Relaxed structures from a DFT study of S on F's site in CaF2 (Fm-3m)

They can include metastable forms and reference structures, such as a clean host or a free molecule. Learned potentials proposed many of the starting structures, and made any amorphous part.

A periodic cell (Ca20F39S, charge -1), relaxed in DD-RSH-CAM:
60
Lattice="-2.7192 5.4383 8.1575 8.1575 5.4383 2.7192 -8.1575 5.4383 -2.7192" pbc="T T T"
S -6.796 6.799 -1.366
F -4.038 4.047 -1.339
Ca -2.702 2.696 0.002
Ca -2.738 8.134 -0.009
Ca -5.346 5.334 0.087
F -1.365 6.797 1.312
F -1.403 9.486 1.333
F -4.025 4.015 1.409
F -1.378 4.111 1.373
F 1.356 4.28 1.358
F -4.061 6.774 1.39
F 1.36 6.801 1.356
F 4.085 6.795 1.4
F 1.356 9.322 1.354
F -4.098 9.497 1.359
F -6.797 6.817 1.601
Ca 2.696 5.441 2.715
Ca -2.719 5.457 2.723
Ca -5.453 8.163 2.732
Ca 0.001 8.16 2.693
Ca -2.736 10.877 2.701
Ca -0.089 2.832 2.807
F -1.38 6.83 3.965
F -1.413 4.149 4.13
F 1.335 4.114 4.119
F -4.079 6.81 4.076
F 1.315 6.805 4.081
F 3.968 6.773 4.095
F 6.553 6.783 4.074
F -9.535 9.493 4.058
F -6.795 9.543 4.094
F -4.079 9.52 4.076
F -1.363 9.544 4.057
F 1.376 9.49 4.091
F -4.078 12.23 4.075
F -1.392 12.268 4.093
Ca 2.725 8.145 5.434
Ca -2.704 8.163 5.419
Ca -5.422 10.877 5.45
Ca 0.006 10.906 5.417
Ca -2.726 13.585 5.436
Ca -0.005 5.467 5.453
F -1.353 6.824 6.549
F 1.412 9.587 6.739
F -4.095 6.772 6.762
F 1.394 6.828 6.778
F -4.061 9.496 6.791
F 4.079 9.52 6.795
F -1.336 9.556 6.753
F -6.553 12.218 6.799
F -3.969 12.211 6.774
F -1.316 12.245 6.789
F 1.379 12.268 6.905
Ca 0.087 8.268 8.059
Ca 2.718 10.894 8.147
Ca -2.697 10.88 8.155
Ca -0.002 13.599 8.177
F 1.374 9.548 9.495
F 4.023 9.453 9.462
Ca 5.345 10.77 10.786

A periodic cell (Ca20F39S, charge +4, net moment 1 μB), relaxed in HSE06:
60
Lattice="-2.7192 5.4383 8.1575 8.1575 5.4383 2.7192 -8.1575 5.4383 -2.7192" pbc="T T T"
S -5.58 7.967 -0.178
Ca -2.567 2.674 -0.052
Ca -5.272 4.938 -0.024
Ca -2.565 8.286 0.181
F -6.712 6.857 0.401
F -4.282 6.844 1.163
F 1.368 9.47 1.35
F 1.447 2.959 1.45
F -3.883 4.041 1.391
F -1.246 4.196 1.356
F 1.337 6.585 1.384
F -1.412 6.882 1.43
F -4.07 9.581 1.388
F -1.306 9.588 1.439
F 3.655 3.724 1.529
Ca -2.717 5.526 2.765
Ca 0.01 8.166 2.801
Ca -2.651 10.908 2.803
Ca -0.48 2.871 2.881
Ca 2.794 5.686 2.87
Ca -5.385 8.344 2.862
F 1.23 4.056 3.934
F -4.061 6.912 3.984
F -6.84 9.542 4.049
F -1.331 6.834 4.144
F 7.025 6.834 4.075
F 1.424 6.896 4.107
F 4.246 6.851 4.096
F -9.58 9.485 4.098
F -4.044 9.585 4.106
F -4.011 12.266 4.118
F -1.529 4.184 4.198
F -1.337 9.519 4.167
F 1.4 9.633 4.158
F -1.301 12.24 4.186
Ca -5.445 10.834 5.402
Ca -0.043 5.437 5.456
Ca -2.715 8.187 5.459
Ca 2.859 8.189 5.461
Ca -0.1 10.834 5.541
Ca -2.844 13.635 5.516
F -7.52 11.901 6.487
F 1.335 12.297 6.534
F -4.035 6.796 6.741
F 1.5 6.763 6.673
F -6.697 9.3 6.735
F -4.053 9.561 6.783
F 1.434 9.599 6.825
F 4.074 9.59 6.803
F -4.378 12.298 6.846
F -1.485 12.25 6.81
F -1.368 6.758 6.882
F -1.37 9.546 6.973
Ca 0.146 8.1 7.681
Ca 2.794 11.017 8.023
Ca -2.87 11.015 8.085
Ca -0.034 13.527 8.09
F 1.367 12.066 9.443
F 3.884 9.575 9.535
Ca 5.39 10.798 10.799

A periodic cell (Ca20F39S, charge +3), relaxed in HSE06:
60
Lattice="-2.7192 5.4383 8.1575 8.1575 5.4383 2.7192 -8.1575 5.4383 -2.7192" pbc="T T T"
F -5.782 6.836 -1.397
S -6.365 8.085 -0.16
Ca -2.614 2.717 -0.118
Ca -5.34 5.102 0.141
Ca -2.681 8.265 0.1
F -4.029 6.727 1.186
F -1.3 4.176 1.299
F 1.621 3.869 1.375
F -3.919 3.974 1.394
F -6.659 6.674 1.351
F 1.412 6.68 1.365
F -1.335 6.859 1.362
F -4.139 9.54 1.384
F -1.328 9.526 1.393
F 1.391 9.546 1.381
Ca -2.71 5.526 2.711
Ca 2.926 5.604 2.716
Ca 0.051 8.112 2.736
Ca -2.684 10.779 2.741
Ca -0.741 2.76 2.832
Ca -5.343 8.079 2.777
F 1.214 3.901 3.774
F -6.748 9.499 3.901
F -4.036 6.777 4.038
F 6.937 6.763 4.02
F -4 9.421 4.046
F 1.479 6.632 4.145
F -1.293 6.814 4.103
F 4.265 6.8 4.056
F 1.426 9.358 4.097
F -9.492 9.532 4.108
F -1.282 9.498 4.109
F -4.022 12.171 4.064
F -1.499 4.194 4.224
F -1.45 12.166 4.194
Ca -5.326 10.741 5.293
Ca -2.649 8.146 5.442
Ca 2.845 8.085 5.441
Ca -0.004 10.887 5.446
Ca -0.029 5.484 5.507
Ca -2.843 13.605 5.535
F -4.007 9.527 6.744
F -6.729 9.624 6.729
F 1.479 9.595 6.659
F -4.008 6.783 6.751
F 4.095 9.484 6.8
F -4.399 12.245 6.788
F -1.452 12.298 6.815
F 1.351 12.253 6.771
F -1.307 6.849 6.883
F 1.458 6.774 6.902
F -1.333 9.615 6.853
Ca 0.176 8.307 7.793
Ca 2.781 10.886 8.118
Ca -2.816 11.006 8.072
Ca 0.003 13.599 8.112
Ca -2.704 16.252 8.109
F 1.419 9.408 9.43
F 1.431 12.29 9.469
F 4.079 9.531 9.566

A periodic cell (Ca20F39S, charge +1), relaxed in HSE06:
60
Lattice="-2.7192 5.4383 8.1575 8.1575 5.4383 2.7192 -8.1575 5.4383 -2.7192" pbc="T T T"
S -6.815 6.794 -1.315
Ca -0.164 10.646 -0.053
Ca -2.692 2.647 -0.03
Ca -5.188 5.155 -0.021
Ca 0.001 5.474 0.015
Ca -2.759 8.112 0.03
F -6.828 6.784 0.46
F -1.449 4.199 1.324
F -3.998 3.976 1.402
F 4.1 4.107 1.391
F 1.316 4.217 1.393
F -4.226 6.742 1.412
F -1.421 6.832 1.442
F 1.344 6.799 1.374
F 1.4 9.353 1.367
F -4.092 9.509 1.367
F -1.401 9.479 1.382
Ca -0.261 3.012 2.724
Ca 2.689 5.45 2.724
Ca -2.72 10.884 2.717
Ca -2.775 5.51 2.776
Ca 0.007 8.14 2.756
Ca -5.38 8.269 2.77
F 4.02 6.766 4.04
F 1.29 4.005 4.136
F -1.453 4.208 4.145
F 1.331 6.786 4.12
F 6.639 6.838 4.125
F -4.084 6.861 4.121
F -9.55 9.489 4.075
F -4.041 9.541 4.107
F -1.356 9.539 4.08
F -6.784 9.56 4.108
F 1.409 9.582 4.089
F -4.036 12.241 4.071
F -1.27 12.318 4.104
F -1.359 6.841 4.251
Ca 2.752 8.139 5.431
Ca -0.057 10.841 5.421
Ca -2.731 13.576 5.444
Ca 0.004 5.463 5.536
Ca -2.709 8.178 5.508
Ca -5.377 10.876 5.453
F 1.356 12.272 6.52
F -6.698 9.399 6.743
F -4.046 6.722 6.799
F 1.396 6.859 6.821
F -4.032 9.492 6.822
F -1.302 9.498 6.799
F 4.066 9.529 6.795
F 1.414 9.602 6.751
F -6.638 12.162 6.84
F -4.022 12.226 6.822
F -1.343 12.203 6.794
F -1.333 6.773 7.203
Ca 0.191 8.339 8.116
Ca 2.737 10.897 8.114
Ca -0.003 13.551 8.111
F 1.363 12.199 9.413
F 3.995 9.43 9.47

A periodic cell (Ca20F39S, charge +4, net moment 1 μB), relaxed in DD-RSH-CAM:
60
Lattice="-2.7192 5.4383 8.1575 8.1575 5.4383 2.7192 -8.1575 5.4383 -2.7192" pbc="T T T"
S -5.584 7.977 -0.18
Ca -2.563 2.677 -0.056
Ca -5.259 4.932 -0.016
Ca -2.568 8.285 0.189
F -6.657 6.891 0.369
F -4.277 6.811 1.22
F -3.884 4.018 1.391
F -1.248 4.201 1.356
F 1.337 6.585 1.375
F -1.41 6.884 1.425
F 1.376 9.468 1.352
F -4.076 9.583 1.395
F -1.308 9.589 1.436
F 1.488 2.952 1.477
F 3.634 3.744 1.531
Ca -2.732 5.534 2.761
Ca 0.005 8.165 2.8
Ca -2.652 10.896 2.805
Ca -0.501 2.877 2.88
Ca 2.807 5.712 2.861
Ca -5.371 8.335 2.881
F 1.208 4.034 3.927
F -4.06 6.911 4.014
F -6.831 9.541 4.046
F -1.33 6.832 4.142
F 4.254 6.846 4.098
F 7.037 6.843 4.068
F 1.429 6.892 4.104
F -9.585 9.484 4.094
F -4.041 9.582 4.111
F 1.395 9.637 4.146
F -4.006 12.266 4.112
F -1.541 4.187 4.188
F -1.336 9.518 4.172
F -1.291 12.231 4.172
Ca -5.436 10.836 5.391
Ca -0.051 5.428 5.452
Ca -2.711 8.187 5.464
Ca 2.856 8.185 5.464
Ca -2.843 13.641 5.505
Ca -0.108 10.831 5.553
F -7.567 11.924 6.51
F 1.336 12.295 6.547
F -4.038 6.793 6.741
F 1.494 6.758 6.675
F -6.692 9.314 6.725
F -4.055 9.562 6.78
F 1.427 9.595 6.815
F 4.068 9.59 6.799
F -1.494 12.248 6.806
F -4.375 12.303 6.845
F -1.366 6.755 6.877
F -1.367 9.541 6.973
Ca 0.149 8.098 7.68
Ca 2.794 11.003 8.022
Ca -2.883 11.018 8.08
Ca -0.041 13.533 8.079
F 1.377 12.088 9.438
F 3.888 9.563 9.537
Ca 5.377 10.788 10.786

A periodic cell (Ca20F39S, charge +3), relaxed in DD-RSH-CAM:
60
Lattice="-2.7192 5.4383 8.1575 8.1575 5.4383 2.7192 -8.1575 5.4383 -2.7192" pbc="T T T"
F -5.761 6.892 -1.374
Ca -2.612 2.732 -0.127
S -6.343 8.106 -0.146
Ca -2.673 8.268 0.096
Ca -5.356 5.111 0.155
F -4.015 6.731 1.195
F -1.292 4.176 1.294
F 1.67 3.831 1.423
F -3.921 3.981 1.39
F -6.648 6.617 1.436
F 1.411 6.676 1.358
F -1.33 6.864 1.356
F -4.142 9.544 1.376
F -1.332 9.526 1.389
F 1.388 9.551 1.378
Ca -2.708 5.529 2.708
Ca 2.937 5.63 2.715
Ca 0.043 8.116 2.742
Ca -2.689 10.764 2.744
Ca -0.769 2.752 2.819
Ca -5.342 8.052 2.792
F 1.22 3.892 3.726
F -6.749 9.495 3.889
F -4.031 6.767 4.045
F 6.922 6.766 4.01
F -4.006 9.415 4.045
F 1.479 6.62 4.139
F -1.295 6.809 4.103
F 4.266 6.814 4.062
F 1.433 9.331 4.087
F -9.501 9.543 4.101
F -1.288 9.497 4.12
F -4.023 12.165 4.057
F -1.489 4.187 4.206
F -1.456 12.166 4.181
Ca -5.33 10.742 5.278
Ca -2.65 8.147 5.439
Ca 2.84 8.086 5.443
Ca -0.033 5.484 5.505
Ca -0.008 10.885 5.454
Ca -2.842 13.609 5.524
F -4.01 6.785 6.744
F -4.013 9.533 6.727
F -6.735 9.633 6.732
F 1.474 9.59 6.657
F 4.097 9.48 6.795
F -4.387 12.248 6.779
F 1.349 12.249 6.811
F -1.463 12.308 6.811
F -1.305 6.848 6.876
F 1.451 6.772 6.892
F -1.334 9.615 6.883
Ca 0.18 8.3 7.789
Ca 2.779 10.88 8.115
Ca -2.831 11.018 8.054
Ca -0.006 13.606 8.102
Ca -2.721 16.249 8.101
F 1.424 9.419 9.432
F 1.434 12.309 9.479
F 4.081 9.529 9.561

A periodic cell (Ca20F39S, charge +1), relaxed in DD-RSH-CAM:
60
Lattice="-2.7192 5.4383 8.1575 8.1575 5.4383 2.7192 -8.1575 5.4383 -2.7192" pbc="T T T"
S -6.813 6.794 -1.295
Ca -2.692 2.646 -0.032
Ca -5.182 5.149 -0.009
Ca -0.004 5.474 0.022
Ca -2.757 8.118 0.033
F -6.83 6.787 0.429
F -1.451 4.202 1.331
F -3.997 3.972 1.404
F 4.092 4.094 1.381
F 1.302 4.225 1.404
F -4.229 6.739 1.417
F -1.424 6.838 1.444
F 1.342 6.799 1.374
F 1.411 9.346 1.373
F -4.092 9.509 1.372
F -1.393 9.493 1.369
Ca -0.267 3.021 2.734
Ca 2.688 5.447 2.721
Ca -2.72 10.888 2.716
Ca -2.776 5.513 2.774
Ca 0.008 8.146 2.751
Ca -5.376 8.276 2.777
F 4.015 6.765 4.038
F 1.282 4 4.145
F -1.459 4.212 4.145
F 1.33 6.789 4.113
F 6.631 6.849 4.131
F -4.087 6.862 4.121
F -9.547 9.477 4.07
F -4.04 9.539 4.109
F -1.355 9.544 4.079
F -6.781 9.561 4.114
F 1.412 9.588 4.096
F -4.03 12.241 4.071
F -1.259 12.325 4.112
F -1.361 6.844 4.246
Ca 2.753 8.133 5.433
Ca -0.066 10.838 5.435
Ca -2.732 13.57 5.442
Ca 0.006 5.469 5.536
Ca -2.712 8.18 5.501
Ca -5.371 10.879 5.454
F 1.355 12.275 6.521
F 1.409 9.604 6.75
F -4.049 6.723 6.795
F 1.403 6.859 6.82
F -6.696 9.401 6.752
F -4.031 9.492 6.821
F -1.304 9.493 6.797
F 4.062 9.534 6.794
F -4.017 12.228 6.825
F -1.343 12.196 6.802
F -6.624 12.149 6.853
F -1.324 6.76 7.169
Ca 0.192 8.332 8.091
Ca 2.732 10.891 8.118
Ca -0.002 13.548 8.119
Ca -2.878 16.083 8.075
F 1.362 12.194 9.415
F 3.995 9.429 9.463

A periodic cell (Ca20F39S, net moment 1 μB), relaxed in DD-RSH-CAM:
60
Lattice="-2.7192 5.4383 8.1575 8.1575 5.4383 2.7192 -8.1575 5.4383 -2.7192" pbc="T T T"
S -6.8 6.798 -1.368
F -4.099 6.768 -1.352
F -4.037 4.038 -1.305
Ca -2.652 2.673 0.012
Ca -0.002 5.446 0.006
Ca -2.784 8.11 -0.012
Ca -5.327 5.242 0.159
F -1.379 6.79 1.328
F -4.1 9.485 1.347
F -1.403 9.477 1.305
F -4 3.985 1.427
F -1.359 4.092 1.409
F 1.359 4.24 1.36
F -4.083 6.74 1.387
F 1.359 6.796 1.359
F 4.099 6.79 1.392
F 1.358 9.351 1.357
F -6.811 6.845 1.551
Ca 2.718 5.447 2.712
Ca -2.716 5.461 2.745
Ca 0 8.148 2.7
Ca -5.451 8.177 2.747
Ca -2.706 10.863 2.702
Ca -0.082 2.905 2.892
F -1.357 6.827 4.002
F -1.348 9.549 4.045
F 1.343 4.14 4.134
F -4.08 6.815 4.08
F 1.374 6.807 4.087
F 4.098 6.764 4.085
F 6.814 6.768 4.073
F -9.541 9.485 4.058
F -4.079 9.524 4.079
F 1.382 9.482 4.098
F -6.812 9.551 4.114
F -4.078 12.214 4.077
F -1.388 12.291 4.075
F -1.411 4.161 4.159
Ca 2.753 8.124 5.447
Ca -2.705 8.175 5.412
Ca -0.004 10.926 5.407
Ca -2.758 13.562 5.431
Ca 0.004 5.494 5.472
Ca -5.45 10.865 5.458
F -1.341 6.851 6.607
F -1.347 9.583 6.743
F 1.412 9.601 6.717
F -4.076 6.738 6.77
F 1.39 6.852 6.804
F -4.06 9.484 6.808
F 4.08 9.518 6.798
F -4.098 12.202 6.792
F -1.374 12.248 6.789
F 1.355 12.268 6.873
Ca 0.081 8.347 7.976
Ca -2.832 16.122 8.005
Ca 2.713 10.896 8.13
Ca -0.001 13.586 8.178
F 4.002 9.427 9.452
F 1.357 9.529 9.469

A periodic cell (Ca20F39S, charge +4, atomic moments summing to 0.8 μB), relaxed in r2SCAN:
60
Lattice="-2.7192 5.4383 8.1575 8.1575 5.4383 2.7192 -8.1575 5.4383 -2.7192" pbc="T T T"
F -5.079 6.852 -1.311
Ca -2.608 2.739 -0.063
S -5.61 7.965 -0.122
Ca -5.457 4.918 0.104
Ca -2.586 8.354 0.08
F -7.113 6.423 0.694
F -4.414 6.913 1.062
F 1.337 9.45 1.334
F 1.443 3.123 1.421
F -3.925 4.077 1.421
F -1.229 4.15 1.368
F 1.331 6.584 1.384
F -1.514 6.846 1.389
F -4.073 9.559 1.387
F -1.302 9.556 1.41
Ca 2.9 5.655 2.748
Ca -0.426 2.704 2.846
Ca -2.642 5.425 2.813
Ca -0.025 8.059 2.752
Ca -2.662 10.87 2.758
Ca -5.346 8.262 2.916
F 1.499 3.745 3.801
F -4.026 6.823 3.973
F 6.921 6.795 4.038
F -6.786 9.562 4.008
F 4.234 6.857 4.066
F 1.352 9.267 4.144
F -9.543 9.542 4.101
F -3.998 9.528 4.109
F -1.321 9.498 4.099
F -4.047 12.204 4.095
F -1.346 4.135 4.2
F 1.442 6.603 4.166
F -1.323 6.798 4.179
F -1.479 12.234 4.185
Ca -5.359 10.816 5.366
Ca -0.051 10.904 5.389
Ca 2.852 8.099 5.473
Ca -2.682 8.179 5.467
Ca -2.802 13.621 5.5
Ca -0.04 5.491 5.554
F 1.497 9.672 6.638
F 1.338 12.305 6.601
F -4.034 6.812 6.74
F -6.755 9.58 6.745
F 4.13 9.525 6.815
F -4.054 9.557 6.777
F -4.381 12.307 6.811
F -1.455 12.292 6.814
F 1.444 6.819 6.89
F -1.381 9.651 6.855
F -1.32 6.857 6.985
Ca 0.155 8.376 7.711
Ca -2.873 11.022 8.067
Ca 2.772 10.96 8.07
Ca -0.019 13.579 8.082
F 1.28 9.495 9.414
F 1.402 12.297 9.434
F 4.022 9.586 9.517
Ca 5.4 10.832 10.82

A periodic cell (Ca20F39S, charge +2, atomic moments summing to 0.7 μB), relaxed in r2SCAN:
60
Lattice="-2.7192 5.4383 8.1575 8.1575 5.4383 2.7192 -8.1575 5.4383 -2.7192" pbc="T T T"
S -6.816 6.819 -1.357
F -4.034 4.121 -1.32
F -4.934 6.827 -1.32
Ca -2.662 2.722 -0.06
Ca -0.052 5.482 -0.001
Ca -2.767 8.163 0.062
Ca -5.382 5.104 0.208
F -6.808 6.815 1.221
F -0.548 1.387 1.323
F -4.096 6.695 1.302
F -1.395 9.554 1.32
F -4.002 3.936 1.436
F -1.381 4.069 1.384
F 1.362 4.228 1.36
F -1.385 6.823 1.395
F 1.362 6.797 1.359
F 1.364 9.392 1.359
F -4.1 9.477 1.37
Ca 2.775 5.483 2.721
Ca -5.443 8.136 2.706
Ca 0.008 8.112 2.741
Ca -2.727 5.464 2.758
Ca -2.735 10.78 2.766
Ca -0.057 3.078 2.922
F -1.382 12.324 3.939
F -9.479 9.438 4.02
F 4.338 6.743 4.053
F -4.076 6.801 4.076
F 1.456 6.795 4.13
F 1.326 9.438 4.14
F -6.792 9.515 4.101
F -4.073 9.454 4.076
F -1.358 9.517 4.055
F -4.074 12.147 4.078
F -1.418 4.209 4.192
F 1.393 4.169 4.165
F -1.315 6.817 4.154
Ca -0.043 10.945 5.344
Ca -2.707 8.134 5.449
Ca -5.409 10.775 5.387
Ca -2.77 13.539 5.387
Ca 0.048 5.51 5.537
Ca 2.776 8.101 5.491
F -1.389 9.606 6.714
F 1.421 9.642 6.688
F -1.453 12.233 6.748
F 1.322 12.253 6.722
F -4.054 6.693 6.849
F -4.05 9.474 6.786
F 4.081 9.499 6.798
F -4.335 12.18 6.824
F -1.343 6.817 6.938
F 1.39 6.884 6.947
Ca -2.772 15.981 7.949
Ca 0.058 8.512 7.96
Ca 2.731 10.902 8.117
Ca 0 13.549 8.134
F 4.007 9.372 9.439
F 1.387 9.503 9.495
F 1.391 12.26 9.482
